Computed properties of Ag6Al3Ga (Cm)

This crystal was derived from Ag3Al2 (C2/m) by replacing 25% of the Al by Ga in an ordered pattern.

VASP relaxed the cell in r2SCAN, with PBE PAW potentials (Al, Ga_d, Ag), a 450 eV cutoff, Gaussian smearing of 0.1 eV. A copy was also relaxed with PBEsol (VASP) and the machine-learned potential MACE-MPA-0.

Computing times, on virtual CPUs of a shared AMD EPYC server
Method | k-points | One run
r2SCAN (VASP) | 11×11×4 | 4.3 min on 8 CPUs
PBEsol (VASP) | 11×11×4 | 3 min on 6 CPUs
MACE-MPA-0 | n/a | under 1 s on 1 CPU
One run is the wall time to compute the 10-atom cell from scratch, at fixed geometry with those k-points, plus any analysis of its bands, orbitals and charges, which differs between methods.

In a related crystal, the density of states within 0.4 eV of E_F still moved on a denser k-mesh. The density of states is a broadened average over interpolated bands, and can be 20% or more from the value at the Fermi level itself.

The crystal is monoclinic (Cm). Its primitive cell in JSON:
{"lattice_angstrom": [[0.0, -2.8482, 0.0], [-7.4202, 1.4241, -0.0243], [1.9226, 0.0, -7.8603]], "species": ["Ga", "Al", "Al", "Al", "Ag", "Ag", "Ag", "Ag", "Ag", "Ag"], "fractional": [[0.7993, 0.5987, 0.4094], [0.1994, 0.3989, 0.5949], [0.591, 0.1819, 0.2962], [0.4109, 0.8217, 0.7062], [0.0, 0.0, 0.0011], [0.0008, 0.0017, 0.5004], [0.8022, 0.6044, 0.8824], [0.1966, 0.3933, 0.1109], [0.6062, 0.2123, 0.7945], [0.3936, 0.7871, 0.204]]}

Formation energy (eV/atom): r2SCAN gives −0.007, PBEsol gives −0.061, MACE-MPA-0 gives −0.041
Volume per atom (Å³): r2SCAN gives 16.63, PBEsol gives 16.28, MACE-MPA-0 gives 17.11
Bulk modulus (GPa): MACE-MPA-0 gives 77
Density of states within 0.4 eV of E_F (states/eV per atom): r2SCAN gives 0.29, PBEsol gives 0.31

It has no band gap in r2SCAN.

At 0 K, MACE-MPA-0 finds no imaginary vibration in a supercell of 40 atoms.